Relaxed structures: PtPdF8

Films of PtPdF8 with (100) faces were cut to different thicknesses. Each has the bulk's composition, and bare surfaces. Indices refer to the conventional cell of the ordered crystal (C2). On the tetragonal axes of the simpler crystal in which Pd and Pt aren't told apart, (100) is of the type {100}. The in-plane lattice was held at the bulk's, and all atoms relaxed.

The (100) surface of PtPdF8 (C2), 6.7 Å film, relaxed in PBE (VASP):
20
Lattice="6.7119 0 0 0 6.0415 0 0 0 19.1293" pbc="T T F"
F 3.382 0.224 6.458
F 3.386 2.801 6.48
F 1.348 4.678 7.575
F 5.39 4.676 7.608
F 1.386 1.504 7.851
Pt 3.371 1.48 7.86
F 5.356 1.503 7.891
Pd 0.016 5.972 7.853
F 3.361 2.96 9.158
F 3.354 0.206 9.276
F 0.037 3.227 9.853
F 0.031 5.981 9.971
F 4.748 4.523 11.239
Pd 3.376 2.951 11.276
Pt 0.021 4.501 11.269
F 2.006 4.525 11.278
F 4.714 1.655 11.522
F 2.044 1.657 11.554
F 0.005 5.821 12.649
F 0.01 3.245 12.671

The (100) surface of PtPdF8 (C2), 10.1 Å film, relaxed in PBE (VASP):
30
Lattice="6.7119 0 0 0 6.0415 0 0 0 22.4953" pbc="T T F"
F 3.385 0.3 6.349
F 3.387 2.918 6.552
F 1.359 4.697 7.465
F 5.379 4.694 7.501
F 1.39 1.505 7.807
Pt 3.371 1.485 7.818
Pd 0.015 5.974 7.765
F 5.351 1.502 7.851
F 3.353 0.093 9.123
F 3.354 2.94 9.225
F 0.036 3.228 9.815
F 0.035 5.926 9.904
F 4.746 1.621 11.229
Pd 3.38 2.906 11.248
Pt 0.024 4.461 11.248
F 4.751 4.48 11.229
F 2.014 1.621 11.266
F 2.009 4.48 11.267
F 0.013 5.926 12.592
F 0.012 3.228 12.681
F 3.406 2.94 13.27
F 3.407 0.093 13.372
F 1.409 1.502 14.644
Pt 3.389 1.485 14.678
F 5.37 1.505 14.688
Pd 0.033 5.974 14.73
F 1.381 4.694 14.994
F 5.401 4.697 15.03
F 3.373 2.918 15.943
F 3.375 0.3 16.146

The (100) surface of PtPdF8 (C2), 13.5 Å film, relaxed in PBE (VASP):
40
Lattice="6.7119 0 0 0 6.0415 0 0 0 25.8613" pbc="T T F"
F 3.385 0.31 6.337
F 3.387 2.926 6.536
F 1.354 4.7 7.476
F 5.384 4.699 7.512
F 1.392 1.514 7.803
Pt 3.372 1.493 7.807
F 5.352 1.513 7.843
Pd 0.016 5.983 7.777
F 3.356 0.099 9.113
F 3.357 2.958 9.208
F 0.033 3.24 9.776
F 0.032 5.967 9.91
F 2.012 1.625 11.214
F 4.745 1.624 11.184
Pd 3.379 2.908 11.218
Pt 0.024 4.461 11.215
F 2.008 4.482 11.234
F 4.751 4.482 11.205
F 0.014 3.162 12.593
F 0.014 5.942 12.612
F 3.402 2.921 13.249
F 3.402 0.142 13.268
Pt 3.392 1.44 14.646
F 1.408 1.461 14.628
F 1.404 4.646 14.647
Pd 0.036 5.929 14.643
F 5.376 1.461 14.656
F 5.382 4.645 14.678
F 3.384 2.946 15.951
F 3.383 0.22 16.086
F 0.06 3.12 16.748
F 0.059 5.979 16.654
F 4.776 4.534 18.019
Pd 3.4 2.962 18.084
Pt 0.044 4.514 18.054
F 2.024 4.535 18.058
F 4.744 1.678 18.35
F 2.062 1.68 18.385
F 0.029 5.947 19.325
F 0.031 3.33 19.524
